Computed properties of Ca2PdSn3 (Cm)

The starting structure is a calculated one from the Alexandria database (agm005809854).

Structure relaxed by r2SCAN in a DFT program. Relaxed separately: PBEsol.

Computing times, on virtual CPUs of a shared AMD EPYC server
Method | k-points | One run
r2SCAN | 8×8×6 | 2.7 min on 1 CPU
PBEsol | 8×8×6 | 96 s on 1 CPU
r2SCAN+SOC | 8×8×6 | 3.1 min on 2 CPUs
HSE06 | 7×7×5 | 3 min on 4 CPUs
One run is the wall time to compute the 6-atom cell from scratch, at fixed geometry with those k-points, plus any analysis of its bands, orbitals and charges, which differs between methods.

The plasma energy is the unscreened one, from the bands' slopes on the Fermi surface, which was sampled on a fine grid of its own, and not on the k-mesh. It is not the plasmon's energy, which is shifted by transitions between bands. Among metals that have been measured, Drude fits to optical data mostly come within 10% of such values for simple and noble metals. They are up to about 40% lower for transition metals and their compounds, and lower still for strongly correlated ones. The mean over directions is a root mean square. The resistivity is only the part that phonons cause in a perfect, ordered crystal, by the Boltzmann equation with harmonic phonons and no thermal expansion. In tests, half of 74 compounds measured 1.1 to 2 times r2SCAN's value, or 1.2 to 2.1 times PBEsol's, in part from their defects. A quarter measured more, carbides often several times as much, and a few about a third less than was computed. The mean over directions is the inverse of the mean conductivity, and is near a polycrystal's value.

data_Ca2PdSn3
_symmetry_space_group_name_H-M 'Cm'
_symmetry_Int_Tables_number 8
_cell_length_a 10.978
_cell_length_b 4.903
_cell_length_c 7.685
_cell_angle_alpha 90
_cell_angle_beta 132.49
_cell_angle_gamma 90
loop_
_atom_site_label
_atom_site_fract_x
_atom_site_fract_y
_atom_site_fract_z
Ca1 0.999 0 0.9989
Ca2 0.8991 0 0.4026
Pd1 0.636 0 0.4462
Sn1 0.621 0 0.791
Sn2 0.3208 0 0.0438
Sn3 0.2791 0 0.5943

At 0 K, r2SCAN finds no imaginary vibration in a supercell of 108 atoms.

Method | Formation energy (eV/atom) | Volume per atom (Å³) | Resistivity from phonons at 300 K (mean over directions), in μΩ cm | Drude plasma energy (mean over directions), in eV
r2SCAN | −0.655 | 25.42 | 59.4 | 3.06
PBEsol | −0.670 | 24.71 | 65.7 | 3.19

It has no band gap in r2SCAN. It has none in HSE06 either.